Relaxed structures: Ca5S4Se

In Ca5S4Se, every S atom was replaced by O or Te. Each began in the structure of Ca5S4Se, and the atoms and the lattice relaxed within its symmetry.

Ca5O4Se (C2/m), relaxed in PBEsol (VASP):
{"group": "C2/m", "cell": {"a": 11.405, "b": 3.48, "c": 9.246, "beta": 116.15}, "sites": [["Ca", "2a", 0, 0, 0], ["Ca", "4i", 0.094, 0.5, 0.3369], ["Ca", "4i", 0.2119, 0, 0.8266], ["O", "4i", 0.1031, 0.5, 0.9079], ["O", "4i", 0.1764, 0, 0.247], ["Se", "2c", 0, 0, 0.5]]}

Ca5Te4Se (C2/m), relaxed in PBEsol (VASP):
{"group": "C2/m", "cell": {"a": 14.587, "b": 4.391, "c": 10.777, "beta": 119.54}, "sites": [["Ca", "2a", 0, 0, 0], ["Ca", "4i", 0.0931, 0.5, 0.4055], ["Ca", "4i", 0.1953, 0, 0.789], ["Se", "2c", 0, 0, 0.5], ["Te", "4i", 0.1023, 0.5, 0.9007], ["Te", "4i", 0.1982, 0, 0.3039]]}
